Relaxed structures: SrSiS3

In SrSiS3, a fraction x of the Si atoms was replaced by Ge. Every composition used one cell of 10 atoms with 2 of these sites, and the atoms and the lattice relaxed.

SrSiS3 (Pm-3m), relaxed in WC (Quantum ESPRESSO):
{"group": "Pm-3m", "cell": {"a": 4.622}, "sites": [["S", "3c", 0, 0.5, 0.5], ["Si", "1b", 0.5, 0.5, 0.5], ["Sr", "1a", 0, 0, 0]]}

SrSiS3 (Pm-3m), relaxed in mBEEF (VASP):
{"group": "Pm-3m", "cell": {"a": 4.651}, "sites": [["S", "3c", 0, 0.5, 0.5], ["Si", "1b", 0.5, 0.5, 0.5], ["Sr", "1a", 0, 0, 0]]}

SrSiS3 (Pm-3m), relaxed in MS2 (GPAW):
{"group": "Pm-3m", "cell": {"a": 4.649}, "sites": [["S", "3c", 0, 0.5, 0.5], ["Si", "1b", 0.5, 0.5, 0.5], ["Sr", "1a", 0, 0, 0]]}

SrSiS3 (Pm-3m), relaxed in LDA (SIESTA):
{"group": "Pm-3m", "cell": {"a": 4.606}, "sites": [["S", "3c", 0, 0.5, 0.5], ["Si", "1b", 0.5, 0.5, 0.5], ["Sr", "1a", 0, 0, 0]]}

Sr2SiGeS6 (Fm-3m), unstable to distortion according to a learned potential, relaxed in PBEsol (GPAW):
{"group": "Fm-3m", "cell": {"a": 9.387}, "sites": [["Ge", "4b", 0, 0, 0.5], ["S", "24e", 0, 0, 0.2429], ["Si", "4a", 0, 0, 0], ["Sr", "8c", 0.25, 0.25, 0.25]]}

Sr2SiGeS6 (Fm-3m), unstable to distortion according to a learned potential, relaxed in WC (Quantum ESPRESSO):
{"group": "Fm-3m", "cell": {"a": 9.395}, "sites": [["Ge", "4b", 0, 0, 0.5], ["S", "24e", 0, 0, 0.2427], ["Si", "4a", 0, 0, 0], ["Sr", "8c", 0.25, 0.25, 0.25]]}

Sr2SiGeS6 (Fm-3m), unstable to distortion according to a learned potential, relaxed in mBEEF (VASP):
{"group": "Fm-3m", "cell": {"a": 9.489}, "sites": [["Ge", "4b", 0, 0, 0.5], ["S", "24e", 0, 0, 0.2407], ["Si", "4a", 0, 0, 0], ["Sr", "8c", 0.25, 0.25, 0.25]]}

Sr2SiGeS6 (Fm-3m), unstable to distortion according to a learned potential, relaxed in MS2 (GPAW):
{"group": "Fm-3m", "cell": {"a": 9.453}, "sites": [["Ge", "4b", 0, 0, 0.5], ["S", "24e", 0, 0, 0.2421], ["Si", "4a", 0, 0, 0], ["Sr", "8c", 0.25, 0.25, 0.25]]}

Sr2SiGeS6 (Fm-3m), unstable to distortion according to a learned potential, relaxed in HSE06 (VASP):
{"group": "Fm-3m", "cell": {"a": 9.403}, "sites": [["Ge", "4b", 0, 0, 0.5], ["S", "24e", 0, 0, 0.2438], ["Si", "4a", 0, 0, 0], ["Sr", "8c", 0.25, 0.25, 0.25]]}

Sr2SiGeS6 (Fm-3m), unstable to distortion according to a learned potential, relaxed in LDA (SIESTA):
{"group": "Fm-3m", "cell": {"a": 9.368}, "sites": [["Ge", "4b", 0, 0, 0.5], ["S", "24e", 0, 0, 0.2425], ["Si", "4a", 0, 0, 0], ["Sr", "8c", 0.25, 0.25, 0.25]]}

SrGeS3 (Pm-3m), relaxed in WC (Quantum ESPRESSO):
{"group": "Pm-3m", "cell": {"a": 4.757}, "sites": [["Ge", "1b", 0.5, 0.5, 0.5], ["S", "3c", 0, 0.5, 0.5], ["Sr", "1a", 0, 0, 0]]}

SrGeS3 (Pm-3m), relaxed in mBEEF (VASP):
{"group": "Pm-3m", "cell": {"a": 4.8}, "sites": [["Ge", "1b", 0.5, 0.5, 0.5], ["S", "3c", 0, 0.5, 0.5], ["Sr", "1a", 0, 0, 0]]}

SrGeS3 (Pm-3m), relaxed in LDA (SIESTA):
{"group": "Pm-3m", "cell": {"a": 4.751}, "sites": [["Ge", "1b", 0.5, 0.5, 0.5], ["S", "3c", 0, 0.5, 0.5], ["Sr", "1a", 0, 0, 0]]}
